Relaxed structures: TiMoSi

The amount of Ta in TiMoSi was varied, by putting it in place of one Mo atom in cells of 24 and 12 atoms. In each cell the atoms and the lattice relaxed.

TiMoSi (Ima2), relaxed in r2SCAN+rVV10:
{"group": "Ima2", "cell": {"a": 4.939, "b": 6.007, "c": 5.945}, "sites": [["Mo", "4b", 0.25, 0.6699, 0.0897], ["Si", "4a", 0, 0, 0.2543], ["Ti", "4b", 0.25, 0.156, 0.906]]}

Ta substituting for Mo in TiMoSi (Ima2), 12.5% Ta, relaxed in r2SCAN:
24
Lattice="-4.9567 -0.0128 5.977 -4.9567 0.0128 -5.977 -4.9567 -6.0333 0.0128" pbc="T T T"
Si -9.923 -6.009 -4.479
Ti -8.674 -3.945 -3.553
Ti -6.192 -2.07 -3.551
Mo -8.674 -1.021 -2.457
Mo -11.115 -5.034 -2.444
Mo -6.234 -5.034 -2.444
Ta -3.718 -0.965 -2.424
Si -9.911 -3.009 -1.464
Si -7.437 -3.009 -1.464
Si -4.973 -3.04 -1.463
Ti -6.188 -0.949 -0.558
Ti -1.247 -0.949 -0.558
Ti -8.674 -5.033 -0.484
Mo -11.15 -4.042 0.545
Mo -6.198 -4.042 0.545
Mo -3.718 -1.985 0.519
Mo -8.674 -1.99 0.566
Si -12.382 -6.022 1.498
Si -4.958 -0.008 1.527
Si -2.477 -0.008 1.527
Ti -8.674 -3.97 2.443
Ti -6.199 -2.083 2.426
Si -7.419 -3.052 4.514
Ti -8.674 -5.118 5.41

Ta substituting for Mo in TiMoSi (Ima2), 12.5% Ta, relaxed in PBE:
24
Lattice="-4.9894 -0.0133 5.9955 -4.9894 0.0133 -5.9955 -4.9894 -6.047 0.0134" pbc="T T T"
Si -9.988 -6.022 -4.493
Ti -8.731 -3.95 -3.565
Ti -6.231 -2.077 -3.562
Mo -11.19 -5.047 -2.45
Mo -6.273 -5.047 -2.45
Mo -8.731 -1.021 -2.464
Ta -3.742 -0.965 -2.429
Si -9.977 -3.015 -1.47
Si -7.486 -3.015 -1.47
Si -5.005 -3.048 -1.466
Ti -6.227 -0.949 -0.561
Ti -1.257 -0.949 -0.561
Ti -8.731 -5.043 -0.483
Mo -11.222 -4.048 0.548
Mo -6.241 -4.048 0.548
Mo -3.742 -1.994 0.523
Mo -8.731 -2 0.566
Si -12.465 -6.036 1.503
Si -4.992 -0.009 1.532
Si -2.493 -0.009 1.532
Ti -6.243 -2.09 2.433
Ti -8.731 -3.977 2.451
Si -7.468 -3.061 4.53
Ti -8.731 -5.133 5.425

Ta substituting for Mo in TiMoSi (Ima2), 12.5% Ta, relaxed in r2SCAN+rVV10:
24
Lattice="-4.9463 -0.0124 5.9639 -4.9463 0.0124 -5.9639 -4.9463 -6.0229 0.0125" pbc="T T T"
Si -9.902 -5.999 -4.47
Ti -8.656 -3.938 -3.547
Ti -6.179 -2.067 -3.544
Mo -8.656 -1.019 -2.451
Mo -11.091 -5.026 -2.438
Mo -6.221 -5.026 -2.438
Ta -3.71 -0.962 -2.418
Si -9.891 -3.004 -1.462
Si -7.421 -3.004 -1.462
Si -4.962 -3.035 -1.46
Ti -6.175 -0.948 -0.558
Ti -1.245 -0.948 -0.558
Ti -8.656 -5.024 -0.484
Mo -11.127 -4.035 0.544
Mo -6.185 -4.035 0.544
Mo -3.71 -1.981 0.519
Mo -8.656 -1.988 0.565
Si -12.357 -6.012 1.494
Si -4.948 -0.008 1.524
Si -2.471 -0.008 1.524
Ti -8.656 -3.963 2.437
Ti -6.187 -2.079 2.42
Si -7.404 -3.047 4.504
Ti -8.656 -5.109 5.397

Ta substituting for Mo in TiMoSi (Ima2), 25% Ta, relaxed in r2SCAN:
12
Lattice="4.9568 0 0 0 0.0236 -5.9963 0 6.0565 -0.0237" pbc="T T T"
Mo 3.718 2.023 -5.463
Mo 1.239 4.092 -5.468
Si 2.49 0.028 -4.5
Si 4.945 0.028 -4.5
Ti 1.239 2.096 -3.571
Ti 3.718 3.984 -3.585
Mo 3.718 0.979 -2.473
Ta 1.239 5.087 -2.461
Si 2.491 3.011 -1.486
Si 4.944 3.011 -1.486
Ti 3.718 5.092 -0.585
Ti 1.239 0.993 -0.517

Ta substituting for Mo in TiMoSi (Ima2), 25% Ta, relaxed in PBE:
12
Lattice="4.9879 0 0 0 0.0248 -6.016 0 6.0723 -0.0249" pbc="T T T"
Mo 3.741 2.032 -5.48
Mo 1.247 4.099 -5.487
Si 2.506 0.029 -4.515
Si 4.976 0.029 -4.515
Ti 1.247 2.106 -3.585
Ti 3.741 3.992 -3.597
Mo 3.741 0.982 -2.481
Ta 1.247 5.102 -2.467
Si 2.507 3.018 -1.491
Si 4.975 3.018 -1.491
Ti 3.741 5.109 -0.591
Ti 1.247 0.995 -0.519

Ta substituting for Mo in TiMoSi (Ima2), 25% Ta, relaxed in r2SCAN+rVV10:
12
Lattice="4.9452 0 0 0 0.0234 -5.9842 0 6.0465 -0.0235" pbc="T T T"
Mo 3.709 2.02 -5.451
Mo 1.236 4.085 -5.456
Si 2.484 0.028 -4.491
Si 4.934 0.028 -4.491
Ti 1.236 2.093 -3.565
Ti 3.709 3.977 -3.578
Mo 3.709 0.978 -2.467
Ta 1.236 5.079 -2.455
Si 2.485 3.006 -1.483
Si 4.933 3.006 -1.483
Ti 3.709 5.083 -0.584
Ti 1.236 0.99 -0.517
